Relaxed structures: Ti3Pd4

In Ti3Pd4, one Pd atom in 16 (8-fold site) was replaced by Co or Cu. All runs used one cell of 28 atoms, in which the atoms and the lattice relaxed.

Ti3Pd4 (R-3), relaxed in vdW-DF3-opt1 (Quantum ESPRESSO):
{"group": "R-3", "cell": {"a": 11.76, "c": 5.372}, "sites": [["Pd", "3a", 0, 0, 0], ["Pd", "3b", 0, 0, 0.5], ["Pd", "18f", 0.0529, 0.2626, 0.6965], ["Ti", "18f", 0.046, 0.2223, 0.2105]]}

Ti3Pd4 (R-3), relaxed in r2SCAN+rVV10 (our DFT code):
{"group": "R-3", "cell": {"a": 11.774, "c": 5.377}, "sites": [["Pd", "3a", 0, 0, 0], ["Pd", "3b", 0, 0, 0.5], ["Pd", "18f", 0.0527, 0.2628, 0.698], ["Ti", "18f", 0.0453, 0.2219, 0.2118]]}

Ti3Pd4 (R-3), relaxed in HSE06 (our DFT code):
{"group": "R-3", "cell": {"a": 11.788, "c": 5.398}, "sites": [["Pd", "3a", 0, 0, 0], ["Pd", "3b", 0, 0, 0.5], ["Pd", "18f", 0.053, 0.2635, 0.696], ["Ti", "18f", 0.045, 0.2226, 0.2087]]}

Ti3Pd4 (R-3), relaxed in HISS (our DFT code):
{"group": "R-3", "cell": {"a": 11.753, "c": 5.401}, "sites": [["Pd", "3a", 0, 0, 0], ["Pd", "3b", 0, 0, 0.5], ["Pd", "18f", 0.0531, 0.2633, 0.6947], ["Ti", "18f", 0.0451, 0.2229, 0.2071]]}

Co substituting for Pd (8-fold site) in Ti3Pd4 (R-3), 1 in 16, relaxed in r2SCAN (our DFT code):
{"group": "R-3", "cell": {"a": 11.744, "c": 10.768}, "sites": [["Co", "3a", 0, 0, 0], ["Pd", "3b", 0, 0, 0.5], ["Pd", "6c", 0, 0, 0.2471], ["Pd", "18f", 0.0459, 0.2635, 0.158], ["Pd", "18f", 0.0622, 0.2636, 0.6542], ["Ti", "18f", 0.0386, 0.2073, 0.9003], ["Ti", "18f", 0.0495, 0.2271, 0.3981]]}

Co substituting for Pd (8-fold site) in Ti3Pd4 (R-3), 1 in 16, relaxed in PBEsol (our DFT code):
{"group": "R-3", "cell": {"a": 11.667, "c": 10.675}, "sites": [["Co", "3a", 0, 0, 0], ["Pd", "3b", 0, 0, 0.5], ["Pd", "6c", 0, 0, 0.247], ["Pd", "18f", 0.0427, 0.2623, 0.1581], ["Pd", "18f", 0.0643, 0.2621, 0.6547], ["Ti", "18f", 0.0371, 0.2065, 0.9011], ["Ti", "18f", 0.0529, 0.2293, 0.3992]]}

Co substituting for Pd (8-fold site) in Ti3Pd4 (R-3), 1 in 16, relaxed in vdW-DF3-opt1 (Quantum ESPRESSO):
{"group": "R-3", "cell": {"a": 11.693, "c": 10.704}, "sites": [["Co", "3a", 0, 0, 0], ["Pd", "3b", 0, 0, 0.5], ["Pd", "6c", 0, 0, 0.247], ["Pd", "18f", 0.0431, 0.2628, 0.1593], ["Pd", "18f", 0.0647, 0.2626, 0.6556], ["Ti", "18f", 0.0368, 0.2057, 0.9015], ["Ti", "18f", 0.0527, 0.2292, 0.3995]]}

Co substituting for Pd (8-fold site) in Ti3Pd4 (R-3), 1 in 16, relaxed in r2SCAN+rVV10 (our DFT code):
{"group": "R-3", "cell": {"a": 11.702, "c": 10.731}, "sites": [["Co", "3a", 0, 0, 0], ["Pd", "3b", 0, 0, 0.5], ["Pd", "6c", 0, 0, 0.2472], ["Pd", "18f", 0.0457, 0.2631, 0.1578], ["Pd", "18f", 0.0621, 0.2632, 0.6542], ["Ti", "18f", 0.0386, 0.2076, 0.9003], ["Ti", "18f", 0.0498, 0.2272, 0.398]]}

Co substituting for Pd (8-fold site) in Ti3Pd4 (R-3), 1 in 16, relaxed in HSE06 (our DFT code):
{"group": "R-3", "cell": {"a": 11.711, "c": 10.78}, "sites": [["Co", "3a", 0, 0, 0], ["Pd", "3b", 0, 0, 0.5], ["Pd", "6c", 0, 0, 0.2469], ["Pd", "18f", 0.0469, 0.2636, 0.1587], ["Pd", "18f", 0.0617, 0.2643, 0.6548], ["Ti", "18f", 0.0388, 0.2075, 0.9009], ["Ti", "18f", 0.0485, 0.2277, 0.3992]]}

Co substituting for Pd (8-fold site) in Ti3Pd4 (R-3), 1 in 16, relaxed in HISS (our DFT code):
{"group": "R-3", "cell": {"a": 11.666, "c": 10.8}, "sites": [["Co", "3a", 0, 0, 0], ["Pd", "3b", 0, 0, 0.5], ["Pd", "6c", 0, 0, 0.2476], ["Pd", "18f", 0.0455, 0.2638, 0.1615], ["Pd", "18f", 0.0643, 0.2644, 0.6562], ["Ti", "18f", 0.0369, 0.2048, 0.902], ["Ti", "18f", 0.0497, 0.2294, 0.4009]]}

Cu substituting for Pd (8-fold site) in Ti3Pd4 (R-3), 1 in 16, relaxed in r2SCAN (our DFT code):
{"group": "R-3", "cell": {"a": 11.858, "c": 10.651}, "sites": [["Cu", "3a", 0, 0, 0], ["Pd", "3b", 0, 0, 0.5], ["Pd", "6c", 0, 0, 0.2417], ["Pd", "18f", 0.0508, 0.2618, 0.6487], ["Pd", "18f", 0.0515, 0.262, 0.1481], ["Ti", "18f", 0.0446, 0.221, 0.3926], ["Ti", "18f", 0.0449, 0.2216, 0.894]]}

Cu substituting for Pd (8-fold site) in Ti3Pd4 (R-3), 1 in 16, relaxed in PBEsol (our DFT code):
{"group": "R-3", "cell": {"a": 11.771, "c": 10.584}, "sites": [["Cu", "3a", 0, 0, 0], ["Pd", "3b", 0, 0, 0.5], ["Pd", "6c", 0, 0, 0.2421], ["Pd", "18f", 0.0514, 0.2617, 0.6495], ["Pd", "18f", 0.0516, 0.2619, 0.1488], ["Ti", "18f", 0.0455, 0.2216, 0.3932], ["Ti", "18f", 0.0456, 0.2219, 0.8945]]}

Cu substituting for Pd (8-fold site) in Ti3Pd4 (R-3), 1 in 16, relaxed in vdW-DF3-opt1 (Quantum ESPRESSO):
{"group": "R-3", "cell": {"a": 11.799, "c": 10.607}, "sites": [["Cu", "3a", 0, 0, 0], ["Pd", "3b", 0, 0, 0.5], ["Pd", "6c", 0, 0, 0.2419], ["Pd", "18f", 0.0516, 0.2617, 0.6499], ["Pd", "18f", 0.0516, 0.2619, 0.1493], ["Ti", "18f", 0.0455, 0.2215, 0.3933], ["Ti", "18f", 0.0455, 0.2216, 0.8948]]}

Cu substituting for Pd (8-fold site) in Ti3Pd4 (R-3), 1 in 16, relaxed in r2SCAN+rVV10 (our DFT code):
{"group": "R-3", "cell": {"a": 11.813, "c": 10.617}, "sites": [["Cu", "3a", 0, 0, 0], ["Pd", "3b", 0, 0, 0.5], ["Pd", "6c", 0, 0, 0.242], ["Pd", "18f", 0.0509, 0.2615, 0.6489], ["Pd", "18f", 0.0515, 0.2619, 0.1483], ["Ti", "18f", 0.0447, 0.221, 0.3926], ["Ti", "18f", 0.045, 0.2215, 0.8941]]}

Cu substituting for Pd (8-fold site) in Ti3Pd4 (R-3), 1 in 16, relaxed in HSE06 (our DFT code):
{"group": "R-3", "cell": {"a": 11.837, "c": 10.646}, "sites": [["Cu", "3a", 0, 0, 0], ["Pd", "3b", 0, 0, 0.5], ["Pd", "6c", 0, 0, 0.2418], ["Pd", "18f", 0.0504, 0.2614, 0.6488], ["Pd", "18f", 0.0514, 0.2621, 0.148], ["Ti", "18f", 0.0445, 0.2218, 0.3936], ["Ti", "18f", 0.0447, 0.2232, 0.8947]]}

Cu substituting for Pd (8-fold site) in Ti3Pd4 (R-3), 1 in 16, relaxed in HISS (our DFT code):
{"group": "R-3", "cell": {"a": 11.81, "c": 10.638}, "sites": [["Cu", "3a", 0, 0, 0], ["Pd", "3b", 0, 0, 0.5], ["Pd", "6c", 0, 0, 0.2418], ["Pd", "18f", 0.0496, 0.2612, 0.6493], ["Pd", "18f", 0.0523, 0.2618, 0.1482], ["Ti", "18f", 0.0441, 0.2215, 0.3941], ["Ti", "18f", 0.0454, 0.2237, 0.8953]]}
